Ga3Al5Sb8 (Cm)

The starting structure is that of AlSb (F-43m), with 3/8 of the Al replaced by Ga in one ordered arrangement.

How was it computed?
The geometry is from r2SCAN (VASP, 450 eV cutoff) under symmetry constraints. Single-point runs followed with the hybrid HSE06 (VASP). Values from PBE (VASP) follow a separate relaxation.

Computing times, on virtual CPUs of a shared server
Method | k-points | One run
r2SCAN (VASP) | 4×4×4 | not given
r2SCAN (GPAW) | 4×4×4 | 11 min on 8 CPUs
PBE (VASP) | 4×4×4 | not given
TPSS (VASP) | 4×4×4 | not given
HSE06 (VASP) | 2×2×2 | not given
One run is the wall time to compute the 16-atom cell from scratch, at fixed geometry with those k-points, plus any analysis of its bands, orbitals and charges, which differs between methods.

Where are the atoms?
The crystal is monoclinic (Cm). Its primitive cell in extended XYZ format, in Å:
16
Lattice="-7.5528 -4.3605 -0.0003 -7.5528 4.3605 -0.0003 2.5173 0 -7.1182" pbc="T T T"
Al -8.81 -2.178 -7.118
Al -8.81 2.178 -7.118
Al -2.514 0 -3.552
Al -7.555 0 0
Al -10.069 0 -3.559
Ga -6.296 2.186 -3.562
Ga -6.296 -2.186 -3.562
Ga -0.001 0 -0.005
Sb -6.297 2.187 -0.895
Sb -8.808 2.181 -4.447
Sb -6.297 -2.187 -0.895
Sb -8.808 -2.181 -4.447
Sb -2.512 0 -0.884
Sb -5.042 0 -4.439
Sb -10.071 0 -0.89
Sb -12.592 0 -4.458

What does the calculation predict?
Band gap (eV): r2SCAN gives 0.77, HSE06 gives 1.17, PBE gives 0.32
Formation energy (eV/atom): r2SCAN gives −0.244, PBE gives −0.163
Volume per atom (Å³): r2SCAN gives 29.30, PBE gives 30.16
Harmonic-mean electron mass (m_e): r2SCAN gives 0.081, PBE gives 0.033

In r2SCAN the gap is direct; the valence edge is mainly Sb p; the conduction edge is mainly Ga s and Sb s.

What is known of its stability?
At 0 K, the machine-learned potential PET-OMat-S+D3(BJ) finds no imaginary vibration at the zone centre.